BaSrTe2O6 (Pm)

The starting structure is that of BaSeO3 (P2_1/m), with Se replaced by Te and half of the Ba replaced by Sr in one ordered arrangement.

Structure relaxed by LDA in the program VASP. Also run on that structure: r2SCAN (VASP). Relaxed separately: the machine-learned potential SevenNet-l3i5+D3(BJ).

Computing times, on virtual CPUs of a shared server
Method | k-points | One run
LDA (VASP) | 6×4×4 | 2.6 min on 1 CPU
r2SCAN (VASP) | 6×4×4 | 5 min on 2 CPUs
SevenNet-l3i5+D3(BJ) | n/a | under 1 s on 1 CPU
One run is the wall time to compute the 10-atom cell from scratch, at fixed geometry with those k-points, plus any analysis of its bands, orbitals and charges, which differs between methods.

A machine-learned potential finds that this structure, once disturbed, distorts and gains at least 8 meV per atom. Spin-orbit coupling is left out of the properties listed below, though the crystal holds Te.

The crystal is monoclinic, Pm (No. 6), with a = 4.304 Å, b = 5.844 Å, c = 6.842 Å, β = 105.8°. Its sites are O 2c (0.177, 0.253, 0.322), 2c (0.822, 0.232, 0.664), 1b (0.620, 1/2, 0.119), 1a (0.385, 0, 0.903); Sr 1a (0.667, 0, 0.326); Te 1a (0.924, 0, 0.861), 1b (0.074, 1/2, 0.140); Ba 1b (0.333, 1/2, 0.680). Ba has 7 O at 2.65 to 2.92 Å; Sr has 7 O at 2.57 to 2.82 Å; Te has 4 O at 1.88 to 2.42 Å.

Property | Method and value
Band gap (eV) | LDA gives 1.87, r2SCAN gives 2.14
Formation energy (eV/atom) | LDA gives −2.243, SevenNet-l3i5+D3(BJ) gives −2.021
Volume per atom (Å³) | LDA gives 16.56, SevenNet-l3i5+D3(BJ) gives 17.51
Bulk modulus (GPa) | SevenNet-l3i5+D3(BJ) gives 47
Highest TO phonon at Γ (cm⁻¹) | LDA gives 743, SevenNet-l3i5+D3(BJ) gives 711

In LDA the gap is nearly direct; the valence edge is mainly O p and Te p; the conduction edge is mainly O p and Te p.

At 0 K, LDA finds a vibration that is very soft or unstable.